Crystal record: Ti4MoN5 (R-3m)

The starting structure is that of TiN (Fm-3m), with 1/5 of the Ti replaced by Mo in one ordered arrangement.

The geometry is from PBE (VASP, 520 eV cutoff) under symmetry constraints. Values from the machine-learned potential PET-OMat-S follow a separate relaxation.

Computing times, on virtual CPUs of a shared server
Method | k-points | One run
PBE (VASP) | 11×11×11 | 5.1 min on 2 CPUs
PET-OMat-S | n/a | under 1 s on 1 CPU
One run is the wall time to compute the 10-atom cell from scratch, at fixed geometry with those k-points, plus any analysis of its bands, orbitals and charges, which differs between methods.

A machine-learned potential finds that this structure, once disturbed, distorts and gains at least 15 meV per atom. The density of states is a broadened average over interpolated bands, and can be 20% or more from the value at the Fermi level itself.

Formation energy (eV/atom): PBE gives −1.423, PET-OMat-S gives −1.466
Volume per atom (Å³): PBE gives 9.69, PET-OMat-S gives 9.69
Bulk modulus (GPa): PET-OMat-S gives 285
Density of states at E_F (states/eV per atom): PBE gives 0.42

It has no band gap in PBE, and the states at the Fermi level are mainly Ti d and Mo d. With 15×15×15 k-points in place of 11×11×11, PBE gives a density of states at E_F of 0.46 states/eV per atom.

At 0 K, PET-OMat-S finds it unstable, with imaginary vibration in a supercell of 40 atoms (down to 228i cm⁻¹).

data_Ti4MoN5
_symmetry_space_group_name_H-M 'R-3m'
_symmetry_Int_Tables_number 166
_cell_length_a 2.996
_cell_length_b 2.996
_cell_length_c 37.394
_cell_angle_alpha 90
_cell_angle_beta 90
_cell_angle_gamma 120
loop_
_atom_site_label
_atom_site_fract_x
_atom_site_fract_y
_atom_site_fract_z
N1 0 0 0.2977
N2 0 0 0.1006
N3 0 0 0.5
Ti1 0 0 0.4019
Ti2 0 0 0.1998
Mo1 0 0 0